Relaxed structures: Si3N4

The amount of O in Si3N4 was varied, by putting it in place of one N atom (site 2 of 2) in cells of 56, 28 and 14 atoms. In each cell the atoms and the lattice relaxed.

O substituting for N (site 2 of 2) in Si3N4 (P63/m), 3.12% O, spin-polarized, relaxed in PBEsol (Quantum ESPRESSO):
{"group": "P-6", "cell": {"a": 7.617, "c": 11.72}, "sites": [["N", "1a", 0, 0, 0], ["N", "2g", 0, 0, 0.2531], ["N", "2h", "1/3", "2/3", 0.1251], ["N", "2h", "1/3", "2/3", 0.3758], ["N", "3j", 0.3672, 0.3636, 0], ["N", "3k", 0.3638, 0.3621, 0.5], ["N", "6l", 0.3354, 0.0324, 0.3751], ["N", "6l", 0.336, 0.0332, 0.1251], ["N", "6l", 0.3676, 0.3642, 0.25], ["O", "1b", 0, 0, 0.5], ["Si", "3j", 0.2608, 0.1013, 0], ["Si", "3k", 0.271, 0.1046, 0.5], ["Si", "6l", 0.0727, 0.5653, 0.1246], ["Si", "6l", 0.0736, 0.5664, 0.3747], ["Si", "6l", 0.261, 0.1022, 0.2492]]}

O substituting for N (site 2 of 2) in Si3N4 (P63/m), 6.25% O, relaxed in PBEsol (Quantum ESPRESSO):
{"group": "P-6", "cell": {"a": 7.58, "c": 5.935}, "sites": [["N", "1b", 0, 0, 0.5], ["N", "2h", "1/3", "2/3", 0.2487], ["N", "3j", 0.3657, 0.0021, 0], ["N", "3k", 0.3711, 0.0044, 0.5], ["N", "6l", 0.3334, 0.3007, 0.2497], ["O", "1a", 0, 0, 0], ["Si", "3j", 0.2721, 0.1671, 0], ["Si", "3k", 0.2623, 0.1587, 0.5], ["Si", "6l", 0.0724, 0.5071, 0.2501]]}

O substituting for N (site 2 of 2) in Si3N4 (P63/m), 12.5% O, relaxed in PBEsol (Quantum ESPRESSO):
{"group": "P-6", "cell": {"a": 7.744, "c": 2.896}, "sites": [["N", "1f", "2/3", "1/3", 0.5], ["N", "3j", 0.3307, 0.0323, 0], ["N", "3k", 0.032, 0.6979, 0.5], ["O", "1c", "1/3", "2/3", 0], ["Si", "3j", 0.1735, 0.7766, 0], ["Si", "3k", 0.4099, 0.1807, 0.5]]}
